Relaxed structures: CaCo2O4

A uniaxial stress strained CaCo2O4 along [100]. Positive strain is tensile. Indices refer to the conventional cell of the ordered crystal (Pnma). The atoms and the rest of the lattice relaxed, so that the only stress is the imposed one.

CaCo2O4 (Pnma), relaxed in r2SCAN (VASP):
{"group": "Pnma", "cell": {"a": 8.78, "b": 2.905, "c": 10.264}, "sites": [["Ca", "4c", 0.2386, 0.25, 0.6639], ["Co", "4c", 0.0563, 0.25, 0.8884], ["Co", "4c", 0.0844, 0.25, 0.4023], ["O", "4c", 0.0318, 0.75, 0.2879], ["O", "4c", 0.0801, 0.25, 0.072], ["O", "4c", 0.1138, 0.75, 0.5233], ["O", "4c", 0.1975, 0.75, 0.8456]]}

CaCo2O4 (Pnma), relaxed in PBEsol (VASP):
{"group": "Pnma", "cell": {"a": 8.683, "b": 2.903, "c": 10.183}, "sites": [["Ca", "4c", 0.2381, 0.25, 0.6635], ["Co", "4c", 0.0566, 0.25, 0.888], ["Co", "4c", 0.0857, 0.25, 0.4023], ["O", "4c", 0.0337, 0.75, 0.2879], ["O", "4c", 0.0795, 0.25, 0.0721], ["O", "4c", 0.1143, 0.75, 0.5226], ["O", "4c", 0.1972, 0.75, 0.8444]]}

CaCo2O4 (Pnma), -1% uniaxial strain along [100], relaxed in r2SCAN (VASP):
{"group": "Pnma", "cell": {"a": 8.692, "b": 2.909, "c": 10.297}, "sites": [["Ca", "4c", 0.238, 0.25, 0.6637], ["Co", "4c", 0.0567, 0.25, 0.8886], ["Co", "4c", 0.0848, 0.25, 0.4022], ["O", "4c", 0.0317, 0.75, 0.2878], ["O", "4c", 0.0804, 0.25, 0.0717], ["O", "4c", 0.1146, 0.75, 0.5225], ["O", "4c", 0.1977, 0.75, 0.8451]]}

CaCo2O4 (Pnma), -1% uniaxial strain along [100], relaxed in PBEsol (VASP):
{"group": "Pnma", "cell": {"a": 8.596, "b": 2.908, "c": 10.219}, "sites": [["Ca", "4c", 0.2375, 0.25, 0.6633], ["Co", "4c", 0.057, 0.25, 0.8881], ["Co", "4c", 0.086, 0.25, 0.4021], ["O", "4c", 0.0336, 0.75, 0.2878], ["O", "4c", 0.0798, 0.25, 0.0718], ["O", "4c", 0.115, 0.75, 0.5217], ["O", "4c", 0.1973, 0.75, 0.8438]]}

CaCo2O4 (Pnma), -0.5% uniaxial strain along [100], relaxed in r2SCAN (VASP):
{"group": "Pnma", "cell": {"a": 8.736, "b": 2.907, "c": 10.28}, "sites": [["Ca", "4c", 0.2383, 0.25, 0.6638], ["Co", "4c", 0.0565, 0.25, 0.8885], ["Co", "4c", 0.0846, 0.25, 0.4022], ["O", "4c", 0.0317, 0.75, 0.2879], ["O", "4c", 0.0803, 0.25, 0.0719], ["O", "4c", 0.1142, 0.75, 0.5229], ["O", "4c", 0.1977, 0.75, 0.8453]]}

CaCo2O4 (Pnma), -0.5% uniaxial strain along [100], relaxed in PBEsol (VASP):
{"group": "Pnma", "cell": {"a": 8.639, "b": 2.906, "c": 10.2}, "sites": [["Ca", "4c", 0.2379, 0.25, 0.6633], ["Co", "4c", 0.0568, 0.25, 0.888], ["Co", "4c", 0.0858, 0.25, 0.4022], ["O", "4c", 0.0335, 0.75, 0.2879], ["O", "4c", 0.0796, 0.25, 0.072], ["O", "4c", 0.1147, 0.75, 0.5221], ["O", "4c", 0.1973, 0.75, 0.8441]]}

CaCo2O4 (Pnma), +0.5% uniaxial strain along [100], relaxed in r2SCAN (VASP):
{"group": "Pnma", "cell": {"a": 8.824, "b": 2.904, "c": 10.247}, "sites": [["Ca", "4c", 0.2389, 0.25, 0.6639], ["Co", "4c", 0.0561, 0.25, 0.8883], ["Co", "4c", 0.0842, 0.25, 0.4024], ["O", "4c", 0.0319, 0.75, 0.2879], ["O", "4c", 0.08, 0.25, 0.0721], ["O", "4c", 0.1134, 0.75, 0.5237], ["O", "4c", 0.1974, 0.75, 0.8458]]}

CaCo2O4 (Pnma), +0.5% uniaxial strain along [100], relaxed in PBEsol (VASP):
{"group": "Pnma", "cell": {"a": 8.726, "b": 2.902, "c": 10.165}, "sites": [["Ca", "4c", 0.2385, 0.25, 0.6636], ["Co", "4c", 0.0564, 0.25, 0.8879], ["Co", "4c", 0.0855, 0.25, 0.4024], ["O", "4c", 0.0337, 0.75, 0.288], ["O", "4c", 0.0794, 0.25, 0.0722], ["O", "4c", 0.1139, 0.75, 0.5229], ["O", "4c", 0.1971, 0.75, 0.8446]]}

CaCo2O4 (Pnma), +1% uniaxial strain along [100], relaxed in r2SCAN (VASP):
{"group": "Pnma", "cell": {"a": 8.868, "b": 2.902, "c": 10.231}, "sites": [["Ca", "4c", 0.2391, 0.25, 0.664], ["Co", "4c", 0.056, 0.25, 0.8882], ["Co", "4c", 0.0839, 0.25, 0.4025], ["O", "4c", 0.032, 0.75, 0.288], ["O", "4c", 0.0799, 0.25, 0.0722], ["O", "4c", 0.113, 0.75, 0.5241], ["O", "4c", 0.1972, 0.75, 0.846]]}

CaCo2O4 (Pnma), +1% uniaxial strain along [100], relaxed in PBEsol (VASP):
{"group": "Pnma", "cell": {"a": 8.769, "b": 2.899, "c": 10.148}, "sites": [["Ca", "4c", 0.2388, 0.25, 0.6637], ["Co", "4c", 0.0563, 0.25, 0.8878], ["Co", "4c", 0.0853, 0.25, 0.4025], ["O", "4c", 0.0339, 0.75, 0.288], ["O", "4c", 0.0792, 0.25, 0.0723], ["O", "4c", 0.1135, 0.75, 0.5234], ["O", "4c", 0.1969, 0.75, 0.8449]]}

CaCo2O4 (Pnma), +1% uniaxial strain along [100], other dimensions held, relaxed in r2SCAN (VASP):
{"group": "Pnma", "cell": {"a": 8.868, "b": 2.905, "c": 10.264}, "sites": [["Ca", "4c", 0.2389, 0.25, 0.664], ["Co", "4c", 0.0559, 0.25, 0.8883], ["Co", "4c", 0.084, 0.25, 0.4025], ["O", "4c", 0.0321, 0.75, 0.288], ["O", "4c", 0.0798, 0.25, 0.072], ["O", "4c", 0.113, 0.75, 0.5239], ["O", "4c", 0.1971, 0.75, 0.8459]]}

CaCo2O4 (Pnma), +1% uniaxial strain along [100], other dimensions held, relaxed in PBEsol (VASP):
{"group": "Pnma", "cell": {"a": 8.769, "b": 2.903, "c": 10.183}, "sites": [["Ca", "4c", 0.2386, 0.25, 0.6637], ["Co", "4c", 0.0563, 0.25, 0.8879], ["Co", "4c", 0.0853, 0.25, 0.4025], ["O", "4c", 0.034, 0.75, 0.288], ["O", "4c", 0.0791, 0.25, 0.0721], ["O", "4c", 0.1135, 0.75, 0.5232], ["O", "4c", 0.1968, 0.75, 0.8448]]}
